Computed properties of ScNiCuAl (P-3m1)

ScNiCuAl was derived from ZrNiCuAl (P-3m1) by replacing Zr by Hf, then replacing Hf by Sc.

r2SCAN: meta-GGA DFT (our DFT code), gave the structure
HSE06: hybrid DFT (our DFT code), relaxed for itself
PBEsol: plane-wave DFT (our DFT code), relaxed for itself
SevenNet-0: machine-learned potential, relaxed for itself

Computing times, on virtual CPUs of a shared AMD EPYC server
Method | k-points | One run
r2SCAN (our DFT code) | 11×11×5 | 69 s on 1 CPU
PBEsol (our DFT code) | 11×11×5 | 37 s on 1 CPU
TM (VASP) | 11×11×5 | not given
r2SCAN+rVV10 (our DFT code) | 11×11×5 | 42 s on 1 CPU
HSE06 (our DFT code) | 9×9×4 | 84 s on 6 CPUs
SevenNet-0 | n/a | under 1 s on 1 CPU
PBEsol+DMFT (w2dynamics) | 12×12×6 | not given
One run is the wall time to compute the 8-atom cell from scratch, at fixed geometry with those k-points, plus any analysis of its bands, orbitals and charges, which differs between methods. DMFT's k-points and times are for primitive cells, which can have fewer atoms, and one run covers its bands and all the iterations of its loop.

The properties listed below are for a state with no moment on Ni. HSE06 tends to make a metal's bands too wide and its moments too large, so a GGA is often nearer to measurement. The density of states is a broadened average over interpolated bands, and can be 20% or more from the value at the Fermi level itself.

Trigonal, P-3m1 (No. 164), with a = 4.126 Å, c = 8.039 Å
Al 1a (0, 0, 0), 1b (0, 0, 1/2)
Ni 2d (2/3, 1/3, 0.082)
Cu 2d (2/3, 1/3, 0.418)
Sc 2d (1/3, 2/3, 0.240)

At 0 K, PBEsol finds no imaginary vibration at the zone centre.

Formation energy (eV/atom): r2SCAN gives −0.518, HSE06 gives −0.526, PBEsol gives −0.512, SevenNet-0 gives −0.528
Volume per atom (Å³): r2SCAN gives 14.82, HSE06 gives 15.02, PBEsol gives 14.57, SevenNet-0 gives 14.98
Bulk modulus (GPa): PBEsol gives 123, SevenNet-0 gives 108
Density of states at E_F (states/eV per atom): r2SCAN gives 0.57, HSE06 gives 0.46, PBEsol gives 0.61
Shear modulus (GPa): PBEsol gives 58, SevenNet-0 gives 34
Debye temperature from elasticity (K): PBEsol gives 440, SevenNet-0 gives 344
Highest phonon at Γ (cm⁻¹): PBEsol gives 340, SevenNet-0 gives 295

It has no band gap in r2SCAN, and the states at the Fermi level are mainly Sc d and Al p. It has none in HSE06 either. Dynamical mean-field theory (PBEsol+DMFT in w2dynamics; U = 8.5 eV and J = 0.93 eV on Ni d) describes the paramagnet at 600 K. Such results depend on U and J. The paramagnet is a Fermi liquid. It has a mass enhancement of 1.1 and no large unscreened d moment.

A sample of this composition has been made, with a cell that fits Fm-3m (Kautzsch et al., 2019).